Relaxed structures: PdBi

In PdBi, one Bi atom in 16 was replaced by As, Cd or Pb. All runs used one cell of 32 atoms, in which the atoms and the lattice relaxed.

PdBi (P63/mmc), relaxed in PBE (VASP):
{"group": "P6_3/mmc", "cell": {"a": 4.338, "c": 5.705}, "sites": [["Bi", "2c", "1/3", "2/3", 0.25], ["Pd", "2a", 0, 0, 0]]}

As substituting for Bi in PdBi (P63/mmc), 1 in 16, relaxed in PBE (VASP):
{"group": "P-6m2", "cell": {"a": 8.599, "c": 11.449}, "sites": [["As", "1a", 0, 0, 0], ["Bi", "1b", 0, 0, 0.5], ["Bi", "2i", "2/3", "1/3", 0.2368], ["Bi", "3j", 0.5001, 0.0002, 0], ["Bi", "3k", 0.5018, 0.0036, 0.5], ["Bi", "6n", 0.1672, 0.3345, 0.2523], ["Pd", "2h", "1/3", "2/3", 0.1256], ["Pd", "2h", "1/3", "2/3", 0.3769], ["Pd", "6n", 0.3076, 0.1538, 0.1208], ["Pd", "6n", 0.3383, 0.1692, 0.3726]]}

Cd substituting for Bi in PdBi (P63/mmc), 1 in 16, relaxed in PBE (VASP):
{"group": "P-6m2", "cell": {"a": 8.617, "c": 11.48}, "sites": [["Bi", "1b", 0, 0, 0.5], ["Bi", "2i", "2/3", "1/3", 0.2502], ["Bi", "3j", 0, 0.5, 0], ["Bi", "3k", 0.0008, 0.5004, 0.5], ["Bi", "6n", 0.1652, 0.3305, 0.2475], ["Cd", "1a", 0, 0, 0], ["Pd", "2h", "1/3", "2/3", 0.1252], ["Pd", "2h", "1/3", "2/3", 0.3731], ["Pd", "6n", 0.3317, 0.1658, 0.1239], ["Pd", "6n", 0.333, 0.1665, 0.3744]]}

Pb substituting for Bi in PdBi (P63/mmc), 1 in 16, relaxed in PBE (VASP):
{"group": "P-6m2", "cell": {"a": 8.663, "c": 11.436}, "sites": [["Bi", "1b", 0, 0, 0.5], ["Bi", "2i", "2/3", "1/3", 0.2518], ["Bi", "3j", 0.5, 0.0001, 0], ["Bi", "3k", 0.0011, 0.5006, 0.5], ["Bi", "6n", 0.1664, 0.3327, 0.2495], ["Pb", "1a", 0, 0, 0], ["Pd", "2h", "1/3", "2/3", 0.1247], ["Pd", "2h", "1/3", "2/3", 0.3742], ["Pd", "6n", 0.3327, 0.1663, 0.3749], ["Pd", "6n", 0.335, 0.1675, 0.1249]]}
